Relaxed structures: Sr2BiSbO6

Hydrostatic pressure was applied to Sr2BiSbO6. The atoms and the lattice relaxed at each pressure.

Sr2BiSbO6 (R-3), at 4 GPa, relaxed in HSE06 (VASP):
{"group": "R-3", "cell": {"a": 5.949, "c": 14.069}, "sites": [["Bi", "3a", 0, 0, 0], ["O", "18f", 0.0345, 0.4315, 0.2478], ["Sb", "3b", 0, 0, 0.5], ["Sr", "6c", 0, 0, 0.258]]}

Sr2BiSbO6 (R-3), at 4 GPa, relaxed in PBEsol (VASP):
{"group": "R-3", "cell": {"a": 5.956, "c": 13.99}, "sites": [["Bi", "3a", 0, 0, 0], ["O", "18f", 0.0347, 0.428, 0.2488], ["Sb", "3b", 0, 0, 0.5], ["Sr", "6c", 0, 0, 0.2584]]}

Sr2BiSbO6 (R-3), at 8 GPa, relaxed in HSE06 (VASP):
{"group": "R-3", "cell": {"a": 5.91, "c": 13.895}, "sites": [["Bi", "3a", 0, 0, 0], ["O", "18f", 0.034, 0.43, 0.2479], ["Sb", "3b", 0, 0, 0.5], ["Sr", "6c", 0, 0, 0.2569]]}

Sr2BiSbO6 (R-3), at 8 GPa, relaxed in PBEsol (VASP):
{"group": "R-3", "cell": {"a": 5.918, "c": 13.801}, "sites": [["Bi", "3a", 0, 0, 0], ["O", "18f", 0.0342, 0.4265, 0.2489], ["Sb", "3b", 0, 0, 0.5], ["Sr", "6c", 0, 0, 0.2571]]}

Sr2BiSbO6 (R-3), at 12 GPa, relaxed in HSE06 (VASP):
{"group": "R-3", "cell": {"a": 5.877, "c": 13.731}, "sites": [["Bi", "3a", 0, 0, 0], ["O", "18f", 0.0337, 0.4286, 0.2481], ["Sb", "3b", 0, 0, 0.5], ["Sr", "6c", 0, 0, 0.256]]}

Sr2BiSbO6 (R-3), at 12 GPa, relaxed in PBEsol (VASP):
{"group": "R-3", "cell": {"a": 5.885, "c": 13.624}, "sites": [["Bi", "3a", 0, 0, 0], ["O", "18f", 0.0339, 0.4252, 0.2491], ["Sb", "3b", 0, 0, 0.5], ["Sr", "6c", 0, 0, 0.2559]]}

Sr2BiSbO6 (R-3), at 12 GPa, relaxed in r2SCAN (VASP):
{"group": "R-3", "cell": {"a": 5.893, "c": 13.699}, "sites": [["Bi", "3a", 0, 0, 0], ["O", "18f", 0.0344, 0.4288, 0.2483], ["Sb", "3b", 0, 0, 0.5], ["Sr", "6c", 0, 0, 0.2553]]}
